Relaxed structures: MgZnO2

One point defect at a time was put into MgZnO2: Mg vacancy; Zn-on-Mg antisite; Zn interstitial. The perfect cell has 32 atoms. Its lattice was held, and the atoms relaxed.

A neutral Mg vacancy in MgZnO2 (Pmn21), 32-atom cell, spin-polarized, relaxed in PBE (GPAW):
31
Lattice="0 5.6716 5.241 0 -5.6716 5.241 6.602 0 -5.241" pbc="T T T"
O 6.585 0.45 -3.614
Mg 4.923 -2.344 -1.653
Zn 3.304 0.476 -1.606
O 6.548 -3.301 -1.039
O 4.957 -0.467 -1.005
O 1.65 -0.267 -0.894
O 6.453 2.289 -0.923
Mg 3.272 -3.282 1.03
Mg 6.566 -3.34 0.97
Zn 1.65 -0.53 1.046
Zn 4.974 -0.491 1.01
Mg 3.337 2.332 0.97
Zn 4.929 5.181 1.01
O 4.956 -2.382 1.61
O 3.318 0.45 1.627
O 4.947 3.289 1.61
O 1.65 -2.377 1.721
Mg 4.98 -2.344 3.588
Zn 0.01 0.515 3.632
Zn 3.291 0.515 3.632
Zn 6.599 0.476 3.635
Mg 1.65 -2.374 3.747
O 3.355 -3.301 4.202
O 4.946 -0.467 4.236
O 1.65 -0.433 4.214
O 3.45 2.289 4.318
Zn 1.65 -0.485 6.26
Mg 0.029 2.39 6.271
O 1.65 -2.396 6.408
O 0.01 0.474 6.874
O 3.291 0.474 6.874

A neutral Zn-on-Mg antisite in MgZnO2 (Pmn21), 32-atom cell, relaxed in PBE (GPAW):
32
Lattice="0 5.6716 5.241 0 -5.6716 5.241 6.602 0 -5.241" pbc="T T T"
Mg 4.949 -2.357 -1.632
Zn 3.307 0.49 -1.608
O 6.596 -3.278 -0.999
O 4.954 -0.472 -1.003
O 6.593 2.384 -1.002
Mg 3.291 -3.3 0.994
Mg 6.594 -3.312 0.998
Zn 1.65 -0.498 1.018
Zn 4.954 -0.488 1.012
Mg 3.309 2.359 0.998
Zn 4.948 5.183 1.012
O 1.65 -2.393 1.637
O 4.947 -2.393 1.615
O 0 0.47 1.615
O 3.301 0.47 1.615
O 6.601 0.48 1.617
O 4.956 3.278 1.615
Mg 1.65 -2.368 3.63
Mg 4.954 -2.357 3.609
Zn 0.006 0.481 3.63
Zn 3.295 0.481 3.629
Zn 6.596 0.49 3.633
Zn 1.65 3.303 3.599
O 3.307 -3.278 4.242
O 1.65 -0.475 4.242
O 4.949 -0.472 4.238
O 3.31 2.384 4.239
O 1.65 5.205 4.24
Mg 0.01 2.371 6.235
Zn 1.65 -0.477 6.26
O 1.65 -2.392 6.828
O 3.302 0.48 6.858

A neutral Zn interstitial in MgZnO2 (Pmn21), 32-atom cell, relaxed in PBE (GPAW):
33
Lattice="0 5.6716 5.241 0 -5.6716 5.241 6.602 0 -5.241" pbc="T T T"
O 4.951 -0.449 -2.071
O 6.524 -3.098 -0.98
O 1.771 -0.448 -0.977
Zn 4.951 -0.217 -0.184
Mg 3.364 -3.102 1.008
Mg 6.539 -3.102 1.008
Zn 1.802 -0.446 1.021
Mg 3.19 2.285 0.975
Zn 4.951 5.221 1.052
O 0.094 0.604 1.283
O 4.951 3.168 1.259
O 1.651 -2.319 1.623
O 4.951 -2.451 1.962
O 3.154 0.6 1.986
Zn 4.951 -0.417 2.082
Zn 3.138 -5.078 3.277
Zn 0.163 0.593 3.277
Mg 4.951 3.215 3.281
Mg 1.609 -2.3 3.604
Mg 1.692 3.372 3.604
Mg 4.951 -2.489 3.964
Zn 3.182 0.615 4.005
O 3.171 -3.342 4.232
O 4.951 -0.457 4.192
O 0.13 2.33 4.232
O 1.53 -0.448 4.264
O 3.379 2.574 4.261
Mg 0.111 2.285 6.216
Zn 1.499 -0.446 6.262
O 3.207 0.604 6.524
O 1.65 -2.319 6.864
O 0.147 0.6 7.227
Zn 0.119 0.615 9.246
